Relaxed structures: BeMnTe2

In BeMnTe2, every Te atom was replaced by S or Se. Each began in the structure of BeMnTe2, and the atoms and the lattice relaxed within its symmetry.

BeMnTe2 (I-42d), spin-polarized, relaxed in r2SCAN (VASP):
{"group": "I-42d", "cell": {"a": 6.058, "c": 11.649}, "sites": [["Be", "4b", 0, 0, 0.5], ["Mn", "4a", 0, 0, 0], ["Te", "8d", 0.2137, 0.75, 0.625]]}

BeMnTe2 (I-42d), spin-polarized, relaxed in PBEsol (VASP):
{"group": "I-42d", "cell": {"a": 5.954, "c": 11.412}, "sites": [["Be", "4b", 0, 0, 0.5], ["Mn", "4a", 0, 0, 0], ["Te", "8d", 0.2184, 0.75, 0.625]]}

BeMnTe2 (I-42d), spin-polarized, relaxed in LDA (GPAW):
{"group": "I-42d", "cell": {"a": 5.855, "c": 11.241}, "sites": [["Be", "4b", 0, 0, 0.5], ["Mn", "4a", 0, 0, 0], ["Te", "8d", 0.2221, 0.75, 0.625]]}

BeMnS2 (I-42d), spin-polarized, relaxed in PBEsol (VASP):
{"group": "I-42d", "cell": {"a": 5.192, "c": 9.855}, "sites": [["Be", "4b", 0, 0, 0.5], ["Mn", "4a", 0, 0, 0], ["S", "8d", 0.2123, 0.75, 0.625]]}

BeMnS2 (I-42d), spin-polarized, relaxed in LDA (GPAW):
{"group": "I-42d", "cell": {"a": 5.112, "c": 9.723}, "sites": [["Be", "4b", 0, 0, 0.5], ["Mn", "4a", 0, 0, 0], ["S", "8d", 0.2168, 0.75, 0.625]]}

BeMnSe2 (I-42d), spin-polarized, relaxed in r2SCAN (VASP):
{"group": "I-42d", "cell": {"a": 5.586, "c": 10.641}, "sites": [["Be", "4b", 0, 0, 0.5], ["Mn", "4a", 0, 0, 0], ["Se", "8d", 0.2083, 0.75, 0.625]]}

BeMnSe2 (I-42d), spin-polarized, relaxed in PBEsol (VASP):
{"group": "I-42d", "cell": {"a": 5.499, "c": 10.459}, "sites": [["Be", "4b", 0, 0, 0.5], ["Mn", "4a", 0, 0, 0], ["Se", "8d", 0.2131, 0.75, 0.625]]}

BeMnSe2 (I-42d), spin-polarized, relaxed in LDA (GPAW):
{"group": "I-42d", "cell": {"a": 5.417, "c": 10.324}, "sites": [["Be", "4b", 0, 0, 0.5], ["Mn", "4a", 0, 0, 0], ["Se", "8d", 0.2164, 0.75, 0.625]]}
